Relaxed structures: MgZnSe2

One point defect at a time was put into MgZnSe2: Zn vacancy; Mg-on-Zn antisite; Se vacancy (next to 3 Mg and 1 Zn). The perfect cell has 28 atoms. Its lattice was held, and the atoms relaxed.

A neutral Zn vacancy in MgZnSe2 (R3m), 28-atom cell, spin-polarized, relaxed in PBEsol (VASP):
{"group": "R3", "cell": {"a": 10.805, "c": 20.134}, "sites": [["Mg", "3a", 0, 0, 0.2845], ["Mg", "9b", 0.0469, 0.2378, 0.9498], ["Mg", "9b", 0.1495, 0.7128, 0.2882], ["Se", "3a", 0, 0, 0.1562], ["Se", "3a", 0, 0, 0.6764], ["Se", "9b", 0.0475, 0.2379, 0.3305], ["Se", "9b", 0.0482, 0.2417, 0.8221], ["Se", "9b", 0.141, 0.711, 0.1582], ["Se", "9b", 0.1421, 0.7132, 0.6635], ["Zn", "9b", 0.0434, 0.2383, 0.452], ["Zn", "9b", 0.143, 0.7166, 0.7848]]}

A neutral Mg-on-Zn antisite in MgZnSe2 (R3m), 28-atom cell, relaxed in PBEsol (VASP):
{"group": "R3", "cell": {"a": 10.805, "c": 20.134}, "sites": [["Mg", "3a", 0, 0, 0.2856], ["Mg", "3a", 0, 0, 0.7854], ["Mg", "9b", 0.0482, 0.2404, 0.9531], ["Mg", "9b", 0.1412, 0.7142, 0.2843], ["Se", "3a", 0, 0, 0.1577], ["Se", "3a", 0, 0, 0.6595], ["Se", "9b", 0.0492, 0.238, 0.3317], ["Se", "9b", 0.0498, 0.2475, 0.8258], ["Se", "9b", 0.1408, 0.7123, 0.1569], ["Se", "9b", 0.1434, 0.7143, 0.6641], ["Zn", "9b", 0.0449, 0.2355, 0.4527], ["Zn", "9b", 0.1437, 0.7127, 0.7852]]}
